Computed properties of Y2GaN3 (R3)

Y2GaN3 was derived from In2AlN3 (R3; itself made from InN by substitution) by replacing In by Ga, then replacing Ga by Y, then replacing Al by Ga.

How was it computed?
Structure relaxed by PBEsol in the program VASP. Also run on that structure: the hybrid PBE0@PBE (GPAW). Relaxed separately: the machine-learned potential PET-OMat-S+D3(BJ).

Computing times, on virtual CPUs of a shared server
Method | k-points | One run
PBEsol (VASP) | 5×5×5 | not given
PBE0@PBE (GPAW) | 3×3×3 | 3.1 min on 4 CPUs
PET-OMat-S+D3(BJ) | n/a | under 1 s on 1 CPU
One run is the wall time to compute the 12-atom cell from scratch, at fixed geometry with those k-points, plus any analysis of its bands, orbitals and charges, which differs between methods.

Where are the atoms?
The crystal is trigonal (R3). Its primitive cell in extended XYZ format, in Å:
12
Lattice="3.2103 1.8535 5.1069 -3.2103 1.8535 5.1069 0 -3.7069 5.1069" pbc="T T T"
N -1.994 -0.176 5.487
N 0 0 8.344
N 0.844 1.815 5.487
N 0 0 2.892
N 1.15 -1.638 5.487
N 0 0 13.461
Ga 0 0 10.265
Ga 0 0 5.029
Y -2.088 -0.067 7.845
Y 0.986 1.842 7.845
Y 1.102 -1.775 7.845
Y 0 0 0.296

Ga has 4 N at 1.92 to 2.14 Å.

What does the calculation predict?
Band gap (eV): PBEsol gives 1.58, PBE0@PBE gives 3.37
Formation energy (eV/atom): PBEsol gives −1.202, PET-OMat-S+D3(BJ) gives −1.230
Volume per atom (Å³): PBEsol gives 15.19, PET-OMat-S+D3(BJ) gives 15.38
Bulk modulus (GPa): PET-OMat-S+D3(BJ) gives 125
Harmonic-mean electron mass (m_e): PBEsol gives 0.318
Harmonic-mean hole mass (m_e): PBEsol gives 0.74

In PBEsol the gap is direct; the valence edge is mainly N p.

What is known of its stability?
At 0 K, PET-OMat-S+D3(BJ) finds no imaginary vibration at the zone centre.